Relaxed structures: CrWN2

The Cr and W atoms of CrWN2 were arranged in different patterns on the sites that they share. All patterns used one cell of 12 atoms with 6 of these sites, and the atoms and the lattice relaxed.

CrWN2 (P-62m), spin-polarized, relaxed in PBEsol (VASP):
{"group": "P-62m", "cell": {"a": 4.834, "c": 5.429}, "sites": [["Cr", "1a", 0, 0, 0], ["Cr", "2d", "1/3", "2/3", 0.5], ["N", "6i", 0, 0.334, 0.2519], ["W", "1b", 0, 0, 0.5], ["W", "2c", "1/3", "2/3", 0]]}

CrWN2 (P-6m2), spin-polarized, relaxed in PBEsol (VASP):
{"group": "P-6m2", "cell": {"a": 2.794, "c": 5.397}, "sites": [["Cr", "1e", "2/3", "1/3", 0], ["N", "2h", "1/3", "2/3", 0.2427], ["W", "1f", "2/3", "1/3", 0.5]]}
